CsMnTlF6 (Imma)

The starting structure is that of CsCuTlF6 (Imma), with Cu replaced by Mn.

VASP relaxed the atoms and the lattice in PBE+U, with PBE PAW potentials (F, Mn_pv, Cs_sv, Tl_d), a 520 eV cutoff, Gaussian smearing of 0.05 eV, U = 3.9 eV on Mn d and 4×4×4 k-points along the computed cell's own vectors. r2SCAN was run once at that geometry, with no U, from the same starting spins. The spins are collinear and spin–orbit coupling is left out, so no moment has an orbital part. An atom's moment is the part within a sphere round it, so the atoms' moments needn't add up to the cell's. In a test, such moments on V to Ni lay typically 0.2 to 0.4 μB from measured ordered moments. In a test, a search of spin orders like the one below ended with antiparallel spins for three in four known antiferromagnets, and with parallel ones for seven in eight ferromagnets.

Computing times, on virtual CPUs of a shared server
Method | k-points | Work | Runs | Total CPU time
PBE+U (VASP) | 4×4×4 | 1 cell of 18 atoms, relaxed | 6 | 4.3 h
r2SCAN (VASP) | 4×4×4 | 1 cell of 18 atoms, fixed geometry | 1 | 2.3 h
A total includes any relaxation, mostly from another method's geometry, and further runs for band edges, spin states, other properties or references, whose cells and meshes can differ.

The PBE+U formation energy is against the pure elements, each relaxed by the same method but with no U on Mn. It includes the fitted corrections of Wang et al. (2021) that the Materials Project uses: −0.462 eV for each F and −1.668 eV for each Mn. In a test on known compounds, such values lay typically 0.05 eV per atom from measured enthalpies, and over 0.18 in one case of ten. It doesn't show whether the crystal is stable against other compounds.

The crystal is orthorhombic (Imma). Its 18-atom cell in fractional coordinates:
a, b, c = 7.987, 7.987, 7.987 Å; α, β, γ = 121.4°, 118.34°, 90.24°
F 0.3366 0.0866 0.25
F 0.9435 0.6935 0.25
F 0.3181 0.6705 0.2275
F 0.943 0.0905 0.2725
F 0.3181 0.0905 0.6476
F 0.943 0.6705 0.8524
F 0.6634 0.9134 0.75
F 0.0565 0.3065 0.75
F 0.6819 0.3295 0.7725
F 0.057 0.9095 0.7275
F 0.6819 0.9095 0.3524
F 0.057 0.3295 0.1476
Mn 0 0 0.5
Mn 0 0.5 0
Cs 0.3399 0.5899 0.75
Cs 0.6601 0.4101 0.25
Tl 0 0 0
Tl 0.5 0 0.5

Spin moments in μB, in the same order of atoms:
PBE+U: 0.00 0.00 0.00 0.00 0.00 0.00 0.00 0.00 0.00 0.00 0.00 0.00 4.62 −4.62 0.00 0.00 0.00 0.00
r2SCAN: 0.00 0.00 −0.01 0.01 0.01 −0.01 0.00 0.00 −0.01 0.01 0.01 −0.01 4.52 −4.52 0.00 0.00 0.00 0.00

Net spin moment of the 18-atom cell: PBE+U gives 0.00 μB, r2SCAN gives 0.00 μB
Formation energy: PBE+U gives −2.664 eV/atom
Volume: PBE+U gives 20.04 Å³ per atom

In PBE+U the state given has antiparallel spins that cancel, and a gap at the computed k-points. Its spins started with sizes of 5 μB on Mn. The crystal was first relaxed from a start with parallel spins, and one other pattern of signs was then tried at that geometry. That lay 15 meV per atom of Mn below the first state, so it was relaxed in its turn and is the one given. The first had parallel spins, with a net moment of 10.00 μB for this cell. An order that wasn't tried may lie lower. The relaxation kept the symmetry of the atoms and their starting spins. Any distortions of under 0.02 Å were then averaged out.